Monoclinic Li4TiCr3O8 from first principles

The starting structure is Materials Project mp-765747.

VASP relaxed the atoms and the lattice in PBE+U, with PBE PAW potentials (Li_sv, O, Ti_pv, Cr_pv), a 520 eV cutoff, Gaussian smearing of 0.05 eV, U = 3.7 eV on Cr d and 5×5×5 k-points along the computed cell's own vectors. r2SCAN was run once at that geometry, with no U, from the same starting spins. Its potential for Cr has the 3p shell in the core. The spins are collinear and spin–orbit coupling is left out, so no moment has an orbital part. An atom's moment is the part within a sphere round it, so the atoms' moments needn't add up to the cell's. In a test, such moments on V to Ni lay typically 0.2 to 0.4 μB from measured ordered moments. In a test, a search of spin orders like the one below ended with antiparallel spins for three in four known antiferromagnets, and with parallel ones for seven in eight ferromagnets.

Computing times, on virtual CPUs of a shared server
Method | k-points | Work | Runs | Total CPU time
PBE+U (VASP) | 5×5×5 | 1 cell of 16 atoms, relaxed | 10 | 1.8 h
r2SCAN (VASP) | 5×5×5 | 1 cell of 16 atoms, fixed geometry | 1 | 30 min
A total includes any relaxation, mostly from another method's geometry, and further runs for band edges, spin states, other properties or references, whose cells and meshes can differ.

In a metal, r2SCAN tends to overstate moments. The PBE+U formation energy is against the pure elements, each relaxed by the same method but with no U on Cr. It includes the fitted corrections of Wang et al. (2021) that the Materials Project uses: −0.687 eV for each O and −1.999 eV for each Cr. In a test on known compounds, such values lay typically 0.05 eV per atom from measured enthalpies, and over 0.18 in one case of ten. It doesn't show whether the crystal is stable against other compounds.

The crystal is monoclinic, C2/m (No. 12), with a = 10.180 Å, b = 5.958 Å, c = 5.945 Å, β = 124.9°. These and the sites are of the conventional cell, and the computed one has 16 atoms.

Element | Site | Position | Spin moment in PBE+U (μB) | Spin moment in r2SCAN (μB)
Li | 4f | 1/4, 1/4, 1/2 | 0.00 | 0.00
Li | 2c | 0, 0, 1/2 | 0.00 | 0.00
Li | 2d | 0, 1/2, 1/2 | 0.00 | 0.00
O | 4i | 0.7452, 0, 0.2281 | 0.00 | 0.01
O | 4i | 0.2459, 0, 0.2302 | 0.00 | 0.01
O | 8j | 0.4942, 0.2499, 0.2290 | 0.01 | 0.00
Ti | 2a | 0, 0, 0 | −0.70 | −0.72
Cr | 2b | 0, 1/2, 0 | −3.01 | −2.84
Cr | 4e | 1/4, 1/4, 0 | 2.85 | 2.76

Property | Method and value
Net spin moment of the 16-atom cell | PBE+U gives 2.00 μB, r2SCAN gives 2.00 μB
Formation energy | PBE+U gives −2.521 eV/atom
Volume | PBE+U gives 9.25 Å³ per atom

In PBE+U the state given has antiparallel spins that don't cancel, and no gap or one of under 0.1 eV. Its spins started with sizes of 0.6 μB on Ti and 4 μB on Cr. The crystal was first relaxed from a start with parallel spins, and two other patterns of signs were then tried at that geometry. The lower lay 17 meV per atom of Cr or Ti below the first state, so it was relaxed in its turn and is the one given. The first had parallel spins, with a net moment of 10.00 μB for this cell. An order that wasn't tried may lie lower. The relaxation kept the symmetry of the atoms and their starting spins. Any distortions of under 0.02 Å were then averaged out. The crystal started in the space group R-3m and ended in C2/m. That change may belong to this one state at 0 K, and need not be seen in a sample.